Crystal record: Sc4HfCu5 (P4/mmm)

The starting structure is a calculated one from the Alexandria database (agm003642864).

How was it computed?
We optimised the atoms and lattice with plane-wave r2SCAN in our DFT code, keeping the symmetry. We then ran the hybrid HSE06 (our DFT code) on the result. For comparison we relaxed it with PBEsol (our DFT code) and the machine-learned potential PET-OMAD-S.

Computing times, on virtual CPUs of a shared Intel Xeon server
Method | k-points | One run
r2SCAN (our DFT code) | 10×10×2 | 2.1 min on 1 CPU
r2SCAN (VASP) | 10×10×2 | not given
PBEsol (our DFT code) | 10×10×2 | 95 s on 1 CPU
MS1 (VASP) | 10×10×2 | not given
r2SCAN+SOC (our DFT code) | 10×10×2 | 3.7 min on 2 CPUs
HSE06 (our DFT code) | 10×10×2 | 1.9 min on 8 CPUs
PET-OMAD-S | n/a | under 1 s on 1 CPU
One run is the wall time to compute the 10-atom cell from scratch, at fixed geometry with those k-points, plus any analysis of its bands, orbitals and charges, which differs between methods.

HSE06 tends to make a metal's bands too wide and its moments too large, so a GGA is often nearer to measurement. The density of states is a broadened average over interpolated bands, and can be 20% or more from the value at the Fermi level itself.

What does the calculation predict?
Property | r2SCAN | HSE06 | PBEsol | PET-OMAD-S
Formation energy (eV/atom) | −0.245 | n/a | −0.232 | −0.238
Volume per atom (Å³) | 16.94 | n/a | 16.51 | 16.51
Bulk modulus (GPa) | n/a | n/a | 104 | 95
Density of states at E_F (states/eV per atom) | 0.77 | 0.65 | 0.83 | n/a
Shear modulus (GPa) | n/a | n/a | 42 | 39
Debye temperature from elasticity (K) | n/a | n/a | 327 | 315
Highest phonon at Γ (cm⁻¹) | n/a | n/a | 242 | 230

It has no band gap in r2SCAN. It has none in HSE06 either.

What is known of its stability?
At 0 K, PBEsol finds no imaginary vibration at the zone centre.

Where are the atoms?
The crystal is tetragonal (P4/mmm). Its primitive cell in fractional coordinates:
a, b, c = 3.225, 3.225, 16.295 Å; α, β, γ = 90°, 90°, 90°
Sc 0 0 0.2001
Sc 0 0 0.7999
Sc 0 0 0.4001
Sc 0 0 0.5999
Cu 0.5 0.5 0.5
Cu 0.5 0.5 0.0953
Cu 0.5 0.5 0.9047
Cu 0.5 0.5 0.3006
Cu 0.5 0.5 0.6994
Hf 0 0 0